Relaxed structures: Pt3Ag5

In Pt3Ag5, one Ag atom in 20 (site 1 of 3) was replaced by Cu, Cd or Au. All runs used one cell of 32 atoms, in which the atoms and the lattice relaxed.

Pt3Ag5 (R-3m), relaxed in r2SCAN+D3(BJ):
{"group": "R-3m", "cell": {"a": 5.61, "c": 14.068}, "sites": [["Ag", "3a", 0, 0, 0], ["Ag", "3b", 0, 0, 0.5], ["Ag", "9e", 0, 0.5, 0], ["Pt", "9d", 0, 0.5, 0.5]]}

Pt3Ag5 (R-3m), relaxed in HSE06:
{"group": "R-3m", "cell": {"a": 5.653, "c": 14.221}, "sites": [["Ag", "3a", 0, 0, 0], ["Ag", "3b", 0, 0, 0.5], ["Ag", "9e", 0, 0.5, 0], ["Pt", "9d", 0, 0.5, 0.5]]}

Pt3Ag5 (R-3m), relaxed in HSE12s:
{"group": "R-3m", "cell": {"a": 5.654, "c": 14.232}, "sites": [["Ag", "3a", 0, 0, 0], ["Ag", "3b", 0, 0, 0.5], ["Ag", "9e", 0, 0.5, 0], ["Pt", "9d", 0, 0.5, 0.5]]}

Cu substituting for Ag (site 1 of 3) in Pt3Ag5 (R-3m), 1 in 20, relaxed in r2SCAN:
{"group": "R-3m", "cell": {"a": 11.264, "c": 14.095}, "sites": [["Ag", "3b", 0, 0, 0.5], ["Ag", "9d", 0, 0.5, 0.5], ["Ag", "9e", 0, 0.5, 0], ["Ag", "18f", 0, 0.2474, 0], ["Ag", "18h", 0.0834, 0.1668, 0.6675], ["Cu", "3a", 0, 0, 0], ["Pt", "18g", 0, 0.2504, 0.5], ["Pt", "18h", 0.0821, 0.1643, 0.1633]]}

Cu substituting for Ag (site 1 of 3) in Pt3Ag5 (R-3m), 1 in 20, relaxed in PBEsol:
{"group": "R-3m", "cell": {"a": 11.168, "c": 13.944}, "sites": [["Ag", "3b", 0, 0, 0.5], ["Ag", "9d", 0, 0.5, 0.5], ["Ag", "9e", 0, 0.5, 0], ["Ag", "18f", 0, 0.2474, 0], ["Ag", "18h", 0.0834, 0.1669, 0.6674], ["Cu", "3a", 0, 0, 0], ["Pt", "18g", 0, 0.2504, 0.5], ["Pt", "18h", 0.0822, 0.1645, 0.1637]]}

Cu substituting for Ag (site 1 of 3) in Pt3Ag5 (R-3m), 1 in 20, relaxed in r2SCAN+D3(BJ):
{"group": "R-3m", "cell": {"a": 11.196, "c": 13.995}, "sites": [["Ag", "3b", 0, 0, 0.5], ["Ag", "9d", 0, 0.5, 0.5], ["Ag", "9e", 0, 0.5, 0], ["Ag", "18f", 0, 0.2474, 0], ["Ag", "18h", 0.0834, 0.1668, 0.6675], ["Cu", "3a", 0, 0, 0], ["Pt", "18g", 0, 0.2504, 0.5], ["Pt", "18h", 0.0822, 0.1643, 0.1634]]}

Cu substituting for Ag (site 1 of 3) in Pt3Ag5 (R-3m), 1 in 20, relaxed in HSE06:
{"group": "R-3m", "cell": {"a": 11.279, "c": 14.158}, "sites": [["Ag", "3b", 0, 0, 0.5], ["Ag", "9d", 0, 0.5, 0.5], ["Ag", "9e", 0, 0.5, 0], ["Ag", "18f", 0, 0.2473, 0], ["Ag", "18h", 0.0835, 0.1669, 0.6673], ["Cu", "3a", 0, 0, 0], ["Pt", "18g", 0, 0.2505, 0.5], ["Pt", "18h", 0.0822, 0.1644, 0.1637]]}

Cu substituting for Ag (site 1 of 3) in Pt3Ag5 (R-3m), 1 in 20, relaxed in HSE12s:
{"group": "R-3m", "cell": {"a": 11.282, "c": 14.172}, "sites": [["Ag", "3b", 0, 0, 0.5], ["Ag", "9d", 0, 0.5, 0.5], ["Ag", "9e", 0, 0.5, 0], ["Ag", "18f", 0, 0.2473, 0], ["Ag", "18h", 0.0835, 0.167, 0.6673], ["Cu", "3a", 0, 0, 0], ["Pt", "18g", 0, 0.2505, 0.5], ["Pt", "18h", 0.0822, 0.1644, 0.1639]]}

Cd substituting for Ag (site 1 of 3) in Pt3Ag5 (R-3m), 1 in 20, relaxed in r2SCAN:
{"group": "R-3m", "cell": {"a": 11.319, "c": 14.136}, "sites": [["Ag", "3b", 0, 0, 0.5], ["Ag", "9d", 0, 0.5, 0.5], ["Ag", "9e", 0, 0.5, 0], ["Ag", "18f", 0, 0.252, 0], ["Ag", "18h", 0.083, 0.1661, 0.6672], ["Cd", "3a", 0, 0, 0], ["Pt", "18g", 0, 0.2495, 0.5], ["Pt", "18h", 0.0837, 0.1675, 0.1656]]}

Cd substituting for Ag (site 1 of 3) in Pt3Ag5 (R-3m), 1 in 20, relaxed in PBEsol:
{"group": "R-3m", "cell": {"a": 11.215, "c": 14.003}, "sites": [["Ag", "3b", 0, 0, 0.5], ["Ag", "9d", 0, 0.5, 0.5], ["Ag", "9e", 0, 0.5, 0], ["Ag", "18f", 0, 0.2517, 0], ["Ag", "18h", 0.0831, 0.1662, 0.667], ["Cd", "3a", 0, 0, 0], ["Pt", "18g", 0, 0.2495, 0.5], ["Pt", "18h", 0.0837, 0.1674, 0.1661]]}

Cd substituting for Ag (site 1 of 3) in Pt3Ag5 (R-3m), 1 in 20, relaxed in r2SCAN+D3(BJ):
{"group": "R-3m", "cell": {"a": 11.248, "c": 14.041}, "sites": [["Ag", "3b", 0, 0, 0.5], ["Ag", "9d", 0, 0.5, 0.5], ["Ag", "9e", 0, 0.5, 0], ["Ag", "18f", 0, 0.2518, 0], ["Ag", "18h", 0.083, 0.1661, 0.6671], ["Cd", "3a", 0, 0, 0], ["Pt", "18g", 0, 0.2495, 0.5], ["Pt", "18h", 0.0837, 0.1674, 0.1657]]}

Cd substituting for Ag (site 1 of 3) in Pt3Ag5 (R-3m), 1 in 20, relaxed in HSE06:
{"group": "R-3m", "cell": {"a": 11.34, "c": 14.177}, "sites": [["Ag", "3b", 0, 0, 0.5], ["Ag", "9d", 0, 0.5, 0.5], ["Ag", "9e", 0, 0.5, 0], ["Ag", "18f", 0, 0.252, 0], ["Ag", "18h", 0.083, 0.166, 0.6672], ["Cd", "3a", 0, 0, 0], ["Pt", "18g", 0, 0.2494, 0.5], ["Pt", "18h", 0.0837, 0.1674, 0.1654]]}

Cd substituting for Ag (site 1 of 3) in Pt3Ag5 (R-3m), 1 in 20, relaxed in HSE12s:
{"group": "R-3m", "cell": {"a": 11.348, "c": 14.179}, "sites": [["Ag", "3b", 0, 0, 0.5], ["Ag", "9d", 0, 0.5, 0.5], ["Ag", "9e", 0, 0.5, 0], ["Ag", "18f", 0, 0.2521, 0], ["Ag", "18h", 0.083, 0.166, 0.6673], ["Cd", "3a", 0, 0, 0], ["Pt", "18g", 0, 0.2494, 0.5], ["Pt", "18h", 0.0837, 0.1673, 0.1651]]}

Au substituting for Ag (site 1 of 3) in Pt3Ag5 (R-3m), 1 in 20, relaxed in r2SCAN:
{"group": "R-3m", "cell": {"a": 11.295, "c": 14.163}, "sites": [["Ag", "3b", 0, 0, 0.5], ["Ag", "9d", 0, 0.5, 0.5], ["Ag", "9e", 0, 0.5, 0], ["Ag", "18f", 0, 0.2506, 0], ["Ag", "18h", 0.0833, 0.1665, 0.6669], ["Au", "3a", 0, 0, 0], ["Pt", "18g", 0, 0.2498, 0.5], ["Pt", "18h", 0.0834, 0.1668, 0.1665]]}

Au substituting for Ag (site 1 of 3) in Pt3Ag5 (R-3m), 1 in 20, relaxed in PBEsol:
{"group": "R-3m", "cell": {"a": 11.2, "c": 14.001}, "sites": [["Ag", "3b", 0, 0, 0.5], ["Ag", "9d", 0, 0.5, 0.5], ["Ag", "9e", 0, 0.5, 0], ["Ag", "18f", 0, 0.2507, 0], ["Ag", "18h", 0.0833, 0.1665, 0.6668], ["Au", "3a", 0, 0, 0], ["Pt", "18g", 0, 0.2497, 0.5], ["Pt", "18h", 0.0834, 0.1669, 0.1665]]}

Au substituting for Ag (site 1 of 3) in Pt3Ag5 (R-3m), 1 in 20, relaxed in r2SCAN+D3(BJ):
{"group": "R-3m", "cell": {"a": 11.226, "c": 14.063}, "sites": [["Ag", "3b", 0, 0, 0.5], ["Ag", "9d", 0, 0.5, 0.5], ["Ag", "9e", 0, 0.5, 0], ["Ag", "18f", 0, 0.2507, 0], ["Ag", "18h", 0.0833, 0.1665, 0.6668], ["Au", "3a", 0, 0, 0], ["Pt", "18g", 0, 0.2497, 0.5], ["Pt", "18h", 0.0834, 0.1668, 0.1665]]}

Au substituting for Ag (site 1 of 3) in Pt3Ag5 (R-3m), 1 in 20, relaxed in HSE06:
{"group": "R-3m", "cell": {"a": 11.31, "c": 14.212}, "sites": [["Ag", "3b", 0, 0, 0.5], ["Ag", "9d", 0, 0.5, 0.5], ["Ag", "9e", 0, 0.5, 0], ["Ag", "18f", 0, 0.2504, 0], ["Ag", "18h", 0.0833, 0.1666, 0.6669], ["Au", "3a", 0, 0, 0], ["Pt", "18g", 0, 0.2498, 0.5], ["Pt", "18h", 0.0834, 0.1667, 0.1663]]}

Au substituting for Ag (site 1 of 3) in Pt3Ag5 (R-3m), 1 in 20, relaxed in HSE12s:
{"group": "R-3m", "cell": {"a": 11.311, "c": 14.224}, "sites": [["Ag", "3b", 0, 0, 0.5], ["Ag", "9d", 0, 0.5, 0.5], ["Ag", "9e", 0, 0.5, 0], ["Ag", "18f", 0, 0.2504, 0], ["Ag", "18h", 0.0833, 0.1666, 0.6669], ["Au", "3a", 0, 0, 0], ["Pt", "18g", 0, 0.2498, 0.5], ["Pt", "18h", 0.0833, 0.1667, 0.1663]]}
